Relaxed structures: SrCaAu2Zn2

Films of SrCaAu2Zn2 with (11-20) faces were cut to different thicknesses. Each has the bulk's composition, and bare surfaces. The in-plane lattice was held at the bulk's, and all atoms relaxed.

SrCaAu2Zn2 (P-3m1), relaxed in r2SCAN:
{"group": "P-3m1", "cell": {"a": 4.524, "c": 7.898}, "sites": [["Au", "2d", "1/3", "2/3", 0.2766], ["Ca", "1b", 0, 0, 0.5], ["Sr", "1a", 0, 0, 0], ["Zn", "2d", "1/3", "2/3", 0.7214]]}

SrCaAu2Zn2 (P-3m1), relaxed in PBEsol:
{"group": "P-3m1", "cell": {"a": 4.509, "c": 7.702}, "sites": [["Au", "2d", "1/3", "2/3", 0.2788], ["Ca", "1b", 0, 0, 0.5], ["Sr", "1a", 0, 0, 0], ["Zn", "2d", "1/3", "2/3", 0.7181]]}

The (11-20) surface of SrCaAu2Zn2 (P-3m1), 4.5 Å film, relaxed in r2SCAN:
12
Lattice="7.8985 0 0 0 7.8357 0 0 0 15.2543" pbc="T T F"
Ca 3.949 3.918 6.145
Zn 2.895 0.837 6.263
Zn 5.004 6.999 6.263
Au 5.53 1.581 6.956
Au 2.369 6.255 6.956
Sr 0 3.918 7.096
Sr 0 0 8.158
Au 2.369 2.337 8.298
Au 5.53 5.499 8.298
Zn 5.004 3.081 8.991
Zn 2.895 4.755 8.991
Ca 3.949 0 9.109

The (11-20) surface of SrCaAu2Zn2 (P-3m1), 4.5 Å film, relaxed in PBEsol:
12
Lattice="7.7023 0 0 0 7.8097 0 0 0 15.2543" pbc="T T F"
Ca 3.851 3.905 6.172
Zn 2.807 0.844 6.252
Zn 4.895 6.966 6.252
Au 5.388 1.57 6.951
Au 2.314 6.24 6.951
Sr 0 3.905 7.08
Sr 0 0 8.174
Au 2.314 2.335 8.303
Au 5.388 5.474 8.303
Zn 4.895 3.061 9.002
Zn 2.807 4.749 9.002
Ca 3.851 0 9.082

The (11-20) surface of SrCaAu2Zn2 (P-3m1), 6.8 Å film, relaxed in r2SCAN:
18
Lattice="7.8985 0 0 0 7.8357 0 0 0 17.5085" pbc="T T F"
Zn 2.548 1.233 6.389
Zn 5.35 6.603 6.389
Au 5.466 1.332 6.601
Sr 0 3.918 6.607
Au 2.433 6.504 6.601
Ca 3.949 3.918 6.68
Sr 0 0 8.754
Ca 3.949 0 8.754
Au 2.124 2.54 8.754
Zn 5.823 2.664 8.754
Zn 2.076 5.171 8.754
Au 5.774 5.296 8.754
Ca 3.949 3.918 10.828
Au 5.466 1.332 10.908
Sr 0 3.918 10.902
Au 2.433 6.504 10.908
Zn 2.548 1.233 11.119
Zn 5.35 6.603 11.119

The (11-20) surface of SrCaAu2Zn2 (P-3m1), 6.8 Å film, relaxed in PBEsol:
18
Lattice="7.7023 0 0 0 7.8097 0 0 0 17.5085" pbc="T T F"
Zn 2.505 1.222 6.41
Zn 5.198 6.587 6.41
Au 5.335 1.339 6.596
Sr 0 3.905 6.563
Au 2.367 6.471 6.596
Ca 3.851 3.905 6.75
Sr 0 0 8.754
Ca 3.851 0 8.754
Au 2 2.534 8.754
Zn 5.765 2.641 8.754
Zn 1.937 5.169 8.754
Au 5.702 5.276 8.754
Ca 3.851 3.905 10.758
Au 5.335 1.339 10.912
Sr 0 3.905 10.945
Au 2.367 6.471 10.912
Zn 2.505 1.222 11.099
Zn 5.198 6.587 11.099

The (11-20) surface of SrCaAu2Zn2 (P-3m1), 9.0 Å film, relaxed in r2SCAN:
24
Lattice="7.8985 0 0 0 7.8357 0 0 0 19.7628" pbc="T T F"
Zn 2.712 1.177 6.523
Sr 0 3.918 6.46
Zn 5.186 6.658 6.523
Au 5.45 1.367 6.728
Au 2.448 6.468 6.728
Ca 3.949 3.918 6.78
Sr 0 0 8.481
Au 1.971 2.571 8.664
Au 5.927 5.265 8.664
Zn 6.053 2.672 8.835
Zn 1.846 5.164 8.835
Ca 3.949 0 9.087
Ca 3.949 3.918 10.675
Zn 1.846 1.246 10.928
Zn 6.053 6.589 10.928
Au 5.927 1.347 11.099
Au 1.971 6.488 11.099
Sr 0 3.918 11.282
Ca 3.949 0 12.983
Au 2.448 2.551 13.035
Au 5.45 5.285 13.035
Zn 5.186 2.741 13.24
Zn 2.712 5.095 13.24
Sr 0 0 13.303

The (11-20) surface of SrCaAu2Zn2 (P-3m1), 9.0 Å film, relaxed in PBEsol:
24
Lattice="7.7023 0 0 0 7.8097 0 0 0 19.7628" pbc="T T F"
Sr 0 3.905 6.364
Zn 2.656 1.167 6.565
Zn 5.046 6.643 6.565
Au 5.32 1.39 6.767
Au 2.382 6.419 6.767
Ca 3.851 3.905 6.934
Sr 0 0 8.361
Au 1.779 2.565 8.675
Au 5.924 5.245 8.675
Zn 6.106 2.673 8.855
Zn 1.597 5.137 8.855
Ca 3.851 0 9.139
Ca 3.851 3.905 10.624
Zn 1.597 1.232 10.908
Zn 6.106 6.578 10.908
Au 5.924 1.34 11.088
Au 1.779 6.47 11.088
Sr 0 3.905 11.402
Ca 3.851 0 12.828
Au 2.382 2.514 12.996
Au 5.32 5.295 12.996
Zn 5.046 2.738 13.198
Zn 2.656 5.072 13.198
Sr 0 0 13.399

The (11-20) surface of SrCaAu2Zn2 (P-3m1), 11.3 Å film, relaxed in r2SCAN:
30
Lattice="7.8985 0 0 0 7.8357 0 0 0 22.0171" pbc="T T F"
Zn 2.669 1.207 6.483
Zn 5.229 6.628 6.483
Sr 0 3.918 6.578
Ca 3.949 3.918 6.612
Au 5.437 1.345 6.658
Au 2.461 6.49 6.658
Sr 0 0 8.486
Au 2.109 2.571 8.716
Au 5.79 5.265 8.716
Zn 5.798 2.657 8.805
Zn 2.1 5.179 8.805
Ca 3.949 0 9.057
Zn 1.86 1.281 11.009
Au 5.945 1.308 11.009
Sr 0 3.918 11.009
Ca 3.949 3.918 11.009
Au 1.954 6.528 11.009
Zn 6.038 6.555 11.009
Ca 3.949 0 12.96
Zn 5.798 2.657 13.212
Zn 2.1 5.179 13.212
Au 2.109 2.571 13.301
Au 5.79 5.265 13.301
Sr 0 0 13.531
Au 5.437 1.345 15.36
Sr 0 3.918 15.439
Ca 3.949 3.918 15.405
Au 2.461 6.49 15.36
Zn 2.669 1.207 15.534
Zn 5.229 6.628 15.534

The (11-20) surface of SrCaAu2Zn2 (P-3m1), 11.3 Å film, relaxed in PBEsol:
30
Lattice="7.7023 0 0 0 7.8097 0 0 0 22.0171" pbc="T T F"
Zn 2.614 1.19 6.518
Zn 5.088 6.62 6.518
Sr 0 3.905 6.618
Ca 3.851 3.905 6.629
Au 5.318 1.353 6.668
Au 2.384 6.457 6.668
Sr 0 0 8.455
Au 2.059 2.561 8.731
Au 5.644 5.248 8.731
Zn 5.643 2.647 8.826
Zn 2.059 5.162 8.826
Ca 3.851 0 9.091
Zn 1.725 1.276 11.009
Au 5.87 1.29 11.009
Sr 0 3.905 11.009
Ca 3.851 3.905 11.009
Au 1.832 6.52 11.009
Zn 5.977 6.534 11.009
Ca 3.851 0 12.926
Zn 5.643 2.647 13.191
Zn 2.059 5.162 13.191
Au 2.059 2.561 13.286
Au 5.644 5.248 13.286
Sr 0 0 13.562
Au 5.318 1.353 15.349
Au 2.384 6.457 15.349
Sr 0 3.905 15.399
Ca 3.851 3.905 15.388
Zn 2.614 1.19 15.499
Zn 5.088 6.62 15.499
